Relaxed structures: In2Ga6Se7S

In a sheet of In2Ga6Se7S, one Se atom in 14 (site 1 of 7) was replaced by Br, Te or I. All runs used one cell of 32 atoms, in which the atoms and the in-plane lattice relaxed.

A sheet of In2Ga6Se7S, relaxed in r2SCAN:
32
Lattice="3.8096 13.2431 0 -7.6191 0 0 0 0 18.3533" pbc="T T F"
Se -3.81 4.552 6.525
Se 0 4.552 6.525
Se -1.905 7.754 6.845
Se 1.905 7.754 6.845
Se -3.81 11.046 6.803
Se 0 11.046 6.803
S -5.714 0.942 6.911
S -1.905 0.942 6.911
In -5.714 3.31 7.823
In -1.905 3.31 7.823
Ga -3.81 6.596 7.926
Ga 0 6.596 7.926
Ga -1.905 9.961 7.943
Ga 1.905 9.961 7.943
Ga -3.81 13.222 7.966
Ga 0 13.222 7.966
Ga -3.81 6.606 10.396
Ga 0 6.606 10.396
Ga -1.905 9.946 10.369
Ga 1.905 9.946 10.369
Ga -3.81 13.195 10.429
Ga 0 13.195 10.429
In -5.714 3.345 10.574
In -1.905 3.345 10.574
Se -1.905 7.757 11.472
Se 1.905 7.757 11.472
Se -3.81 10.993 11.532
Se 0 10.993 11.532
Se -5.714 0.94 11.659
Se -1.905 0.94 11.659
Se -3.81 4.609 11.843
Se 0 4.609 11.843

A sheet of In2Ga6Se7S, relaxed in PBEsol:
32
Lattice="3.7811 13.1338 0 -7.5622 0 0 0 0 18.3533" pbc="T T F"
Se -3.781 4.512 6.515
Se 0 4.512 6.515
Se -1.891 7.687 6.833
Se 1.891 7.687 6.833
Se -3.781 10.957 6.786
Se 0 10.957 6.786
S -5.672 0.935 6.895
S -1.891 0.935 6.895
In -5.672 3.282 7.832
In -1.891 3.282 7.832
Ga -3.781 6.536 7.933
Ga 0 6.536 7.933
Ga -1.891 9.881 7.947
Ga 1.891 9.881 7.947
Ga -3.781 13.117 7.968
Ga 0 13.117 7.968
Ga -3.781 6.546 10.39
Ga 0 6.546 10.39
Ga -1.891 9.867 10.366
Ga 1.891 9.867 10.366
Ga -3.781 13.09 10.421
Ga 0 13.09 10.421
In -5.672 3.317 10.567
In -1.891 3.317 10.567
Se -1.891 7.69 11.486
Se 1.891 7.69 11.486
Se -3.781 10.906 11.548
Se 0 10.906 11.548
Se -5.672 0.932 11.672
Se -1.891 0.932 11.672
Se -3.781 4.569 11.855
Se 0 4.569 11.855

A sheet of In2Ga6Se7S, relaxed in HSE06:
32
Lattice="3.813 13.259 0 -7.6259 0 0 0 0 18.3533" pbc="T T F"
Se -3.813 4.552 6.529
Se 0 4.552 6.529
Se -1.906 7.762 6.834
Se 1.906 7.762 6.834
Se -3.813 11.06 6.794
Se 0 11.06 6.794
S -5.719 0.948 6.91
S -1.906 0.948 6.91
In -5.719 3.312 7.82
In -1.906 3.312 7.82
Ga -3.813 6.606 7.918
Ga 0 6.606 7.918
Ga -1.906 9.972 7.934
Ga 1.906 9.972 7.934
Ga -3.813 13.238 7.957
Ga 0 13.238 7.957
Ga -3.813 6.617 10.402
Ga 0 6.617 10.402
Ga -1.906 9.958 10.378
Ga 1.906 9.958 10.378
Ga -3.813 13.211 10.435
Ga 0 13.211 10.435
In -5.719 3.347 10.577
In -1.906 3.347 10.577
Se -1.906 7.765 11.482
Se 1.906 7.765 11.482
Se -3.813 11.008 11.541
Se 0 11.008 11.541
Se -5.719 0.946 11.663
Se -1.906 0.946 11.663
Se -3.813 4.609 11.839
Se 0 4.609 11.839

Br substituting for Se (site 1 of 7) in a sheet of In2Ga6Se7S, 1 in 14, relaxed in r2SCAN:
32
Lattice="3.8506 13.2847 0 -7.7012 0 0 0 0 18.3533" pbc="T T F"
Se -3.851 4.553 6.496
Se 0 4.585 6.516
Se -3.851 11.101 6.735
Se -1.93 7.768 6.817
Se 1.93 7.768 6.817
S -5.777 0.948 6.888
S -1.924 0.948 6.888
Br 0 11.064 7.008
In -5.777 3.334 7.792
In -1.925 3.334 7.792
Ga 0 0.002 7.943
Ga -3.851 6.611 7.901
Ga 0 6.633 7.913
Ga -3.851 0.206 8.008
Ga -2.21 9.858 8.025
Ga 2.21 9.858 8.025
Ga 0 6.633 10.389
Ga -3.851 6.653 10.375
Ga -1.995 9.954 10.424
Ga 1.995 9.954 10.424
Ga -3.851 13.235 10.42
In -5.77 3.36 10.547
In -1.932 3.36 10.547
Ga 0 13.26 10.45
Se 0 11.008 11.442
Se -1.921 7.757 11.482
Se 1.921 7.757 11.482
Se -5.787 0.949 11.641
Se -1.915 0.949 11.641
Se -3.851 11.056 11.597
Se -3.851 4.625 11.803
Se 0 4.615 11.802

Br substituting for Se (site 1 of 7) in a sheet of In2Ga6Se7S, 1 in 14, relaxed in PBEsol:
32
Lattice="3.8239 13.1659 0 -7.6479 0 0 0 0 18.3533" pbc="T T F"
Se -3.824 4.514 6.483
Se 0 4.539 6.506
Se -3.824 11.012 6.705
Se -1.914 7.695 6.797
Se 1.914 7.695 6.797
S -5.738 0.939 6.871
S -1.91 0.939 6.871
Br 0 10.953 7.052
In -5.733 3.305 7.797
In -1.915 3.305 7.797
Ga 0 0.004 7.944
Ga -3.824 6.556 7.904
Ga 0 6.569 7.916
Ga -3.824 0.213 8.016
Ga -2.211 9.768 8.029
Ga 2.211 9.768 8.029
Ga -3.824 6.593 10.365
Ga 0 6.572 10.379
Ga -1.994 9.866 10.423
Ga 1.994 9.866 10.423
Ga -3.824 13.119 10.412
In -5.73 3.331 10.537
In -1.918 3.331 10.537
Ga 0 13.15 10.45
Se 0 10.907 11.444
Se -1.908 7.681 11.497
Se 1.908 7.681 11.497
Se -3.824 10.966 11.624
Se -5.75 0.943 11.655
Se -1.898 0.943 11.655
Se -3.824 4.582 11.81
Se 0 4.573 11.809

Br substituting for Se (site 1 of 7) in a sheet of In2Ga6Se7S, 1 in 14, relaxed in HSE06 (doubtful: this method may have relaxed the cell to another structure than the given one):
32
Lattice="3.8314 13.2998 0 -7.6627 0 0 0 0 18.3533" pbc="T T F"
Se -3.831 4.528 6.479
Se 0 4.572 6.52
Se -3.831 11.165 6.663
Se -1.907 7.761 6.768
Se 1.907 7.761 6.768
S -5.745 0.957 6.9
S -1.918 0.957 6.9
Br 0 11.097 7.025
In -5.742 3.333 7.791
In -1.921 3.333 7.791
Ga -3.831 6.623 7.857
Ga 0 6.641 7.9
Ga -3.831 13.267 7.944
Ga -3.831 0.087 7.982
Ga -2.416 9.741 8.083
Ga 2.416 9.741 8.083
Ga -3.831 6.703 10.345
Ga 0 6.669 10.389
Ga -1.968 9.995 10.446
Ga 1.968 9.995 10.446
Ga -3.831 13.254 10.434
Ga 0 13.289 10.447
In -5.741 3.388 10.547
In -1.921 3.388 10.547
Se -1.916 7.781 11.494
Se 1.916 7.781 11.494
Se 0 11.069 11.496
Se -5.754 0.981 11.641
Se -1.908 0.981 11.641
Se -3.831 11.09 11.627
Se 0 4.641 11.797
Se -3.831 4.659 11.785

Te substituting for Se (site 1 of 7) in a sheet of In2Ga6Se7S, 1 in 14, relaxed in r2SCAN:
32
Lattice="3.8307 13.3039 0 -7.6615 0 0 0 0 18.3533" pbc="T T F"
Se 0 4.59 6.549
Se -3.831 4.545 6.553
Te 0 11.093 6.563
Se -3.831 11.099 6.806
S -5.769 0.991 6.925
S -1.893 0.991 6.925
Se -1.939 7.746 6.865
Se 1.939 7.746 6.865
Ga -3.831 0.044 7.947
In -5.761 3.346 7.853
In -1.901 3.346 7.853
Ga 0 6.631 7.946
Ga -1.959 9.969 7.929
Ga 1.959 9.969 7.929
Ga -3.831 6.584 7.954
Ga -3.831 13.291 7.97
Ga -3.831 6.628 10.422
Ga 0 6.643 10.416
Ga -1.923 9.982 10.355
Ga 1.923 9.982 10.355
Ga -3.831 13.253 10.431
Ga 0 13.268 10.41
In -5.748 3.368 10.605
In -1.913 3.368 10.605
Se -1.916 7.796 11.479
Se 1.916 7.796 11.479
Se -3.831 11.041 11.518
Se 0 11.047 11.485
Se -5.745 0.938 11.652
Se -1.917 0.938 11.652
Se -3.831 4.626 11.87
Se 0 4.639 11.863

Te substituting for Se (site 1 of 7) in a sheet of In2Ga6Se7S, 1 in 14, relaxed in PBEsol:
32
Lattice="3.8017 13.1922 0 -7.6034 0 0 0 0 18.3533" pbc="T T F"
Se -3.802 4.503 6.541
Se 0 4.552 6.537
Te 0 11.001 6.561
Se -3.802 11.009 6.789
S -5.724 0.982 6.907
S -1.879 0.982 6.907
Se -1.924 7.68 6.852
Se 1.924 7.68 6.852
In -5.719 3.317 7.859
In -1.885 3.317 7.859
Ga -1.946 9.887 7.937
Ga 1.946 9.887 7.937
Ga -3.802 0.05 7.951
Ga -3.802 6.521 7.959
Ga 0 6.573 7.951
Ga -3.802 13.183 7.972
Ga -3.802 6.567 10.416
Ga 0 6.582 10.409
Ga -1.91 9.901 10.355
Ga 1.91 9.901 10.355
Ga -3.802 13.146 10.423
Ga 0 13.163 10.404
In -5.705 3.338 10.595
In -1.899 3.338 10.595
Se -1.902 7.728 11.493
Se 1.902 7.728 11.493
Se -3.802 10.953 11.538
Se 0 10.958 11.502
Se -5.702 0.93 11.665
Se -1.902 0.93 11.665
Se -3.802 4.585 11.879
Se 0 4.598 11.872

Te substituting for Se (site 1 of 7) in a sheet of In2Ga6Se7S, 1 in 14, relaxed in HSE06:
32
Lattice="3.8337 13.3192 0 -7.6674 0 0 0 0 18.3533" pbc="T T F"
Se -3.834 4.546 6.557
Se 0 4.59 6.553
Te 0 11.107 6.56
Se -3.834 11.113 6.796
S -5.772 0.996 6.923
S -1.895 0.996 6.923
Se -1.939 7.755 6.854
Se 1.939 7.755 6.854
In -5.765 3.347 7.848
In -1.903 3.347 7.848
Ga -3.834 0.045 7.94
Ga -3.834 6.595 7.945
Ga 0 6.641 7.938
Ga -1.961 9.98 7.922
Ga 1.961 9.98 7.922
Ga -3.834 13.306 7.962
Ga -3.834 6.638 10.428
Ga 0 6.652 10.422
Ga -1.925 9.994 10.365
Ga 1.925 9.994 10.365
Ga -3.834 13.269 10.438
Ga 0 13.285 10.419
In -5.753 3.369 10.606
In -1.915 3.369 10.606
Se -1.918 7.804 11.489
Se 1.918 7.804 11.489
Se -3.834 11.056 11.529
Se 0 11.061 11.495
Se -5.75 0.945 11.656
Se -1.918 0.945 11.656
Se -3.834 4.626 11.864
Se 0 4.638 11.857

I substituting for Se (site 1 of 7) in a sheet of In2Ga6Se7S, 1 in 14, relaxed in r2SCAN:
32
Lattice="3.8352 13.3706 0 -7.6703 0 0 0 0 18.3533" pbc="T T F"
Se -3.835 4.59 6.499
Se 0 4.616 6.513
I 0 11.126 6.646
Se -1.932 7.765 6.841
Se 1.932 7.765 6.841
Se -3.835 11.12 6.81
S -5.824 0.97 6.877
S -1.846 0.97 6.877
In -5.751 3.341 7.81
In -1.919 3.341 7.81
Ga -3.835 6.588 7.919
Ga 0 6.619 7.931
Ga -2.039 9.926 7.964
Ga 2.039 9.926 7.964
Ga -3.835 13.367 7.963
Ga -3.835 0.849 8.2
Ga -3.835 6.625 10.389
Ga 0 6.633 10.402
Ga -1.916 10 10.387
Ga 1.916 10 10.387
Ga -3.835 13.319 10.431
Ga 0 13.346 10.484
In -5.77 3.345 10.566
In -1.901 3.345 10.566
Se -1.923 7.799 11.456
Se 1.923 7.799 11.456
Se -3.835 11.079 11.5
Se 0 11.062 11.495
Se -5.782 0.943 11.692
Se -1.888 0.943 11.692
Se -3.835 4.616 11.809
Se 0 4.651 11.852

I substituting for Se (site 1 of 7) in a sheet of In2Ga6Se7S, 1 in 14, relaxed in PBEsol:
32
Lattice="3.8087 13.2477 0 -7.6173 0 0 0 0 18.3533" pbc="T T F"
Se -3.809 4.552 6.482
Se 0 4.585 6.486
I 0 11.089 6.733
Se -1.913 7.706 6.824
Se 1.913 7.706 6.824
Se -3.809 11.025 6.797
S -5.787 0.961 6.851
S -1.83 0.961 6.851
In -5.718 3.315 7.8
In -1.899 3.315 7.8
Ga -3.809 6.534 7.918
Ga 0 6.563 7.933
Ga 0 0.004 7.961
Ga -2.04 9.838 7.992
Ga 2.04 9.838 7.992
Ga -3.809 0.816 8.182
Ga -3.809 6.555 10.378
Ga 0 6.562 10.392
Ga -1.911 9.902 10.406
Ga 1.911 9.902 10.406
Ga -3.809 13.199 10.419
In -5.727 3.305 10.539
In -1.89 3.305 10.539
Ga 0 13.216 10.473
Se -1.911 7.71 11.478
Se 1.911 7.71 11.478
Se -3.809 10.986 11.535
Se 0 10.953 11.521
Se -5.743 0.933 11.695
Se -1.875 0.933 11.695
Se -3.809 4.56 11.805
Se 0 4.592 11.846

I substituting for Se (site 1 of 7) in a sheet of In2Ga6Se7S, 1 in 14, relaxed in HSE06:
32
Lattice="3.8351 13.3925 0 -7.6701 0 0 0 0 18.3533" pbc="T T F"
Se -3.835 4.596 6.501
Se 0 4.625 6.504
I 0 11.136 6.64
Se -1.932 7.78 6.826
Se 1.932 7.78 6.826
Se -3.835 11.141 6.803
S -5.816 0.978 6.881
S -1.854 0.978 6.881
In -5.756 3.349 7.802
In -1.915 3.349 7.802
Ga -3.835 6.603 7.909
Ga 0 6.632 7.919
Ga 0 0.001 7.958
Ga -2.041 9.939 7.957
Ga 2.041 9.939 7.957
Ga -3.835 0.838 8.207
Ga -3.835 6.638 10.394
Ga 0 6.642 10.407
Ga -1.917 10.014 10.397
Ga 1.917 10.014 10.397
Ga -3.835 13.342 10.441
Ga 0 13.37 10.507
In -5.769 3.346 10.562
In -1.901 3.346 10.562
Se -1.922 7.81 11.467
Se 1.922 7.81 11.467
Se -3.835 11.098 11.509
Se 0 11.08 11.506
Se -5.785 0.952 11.7
Se -1.885 0.952 11.7
Se -3.835 4.618 11.799
Se 0 4.652 11.846
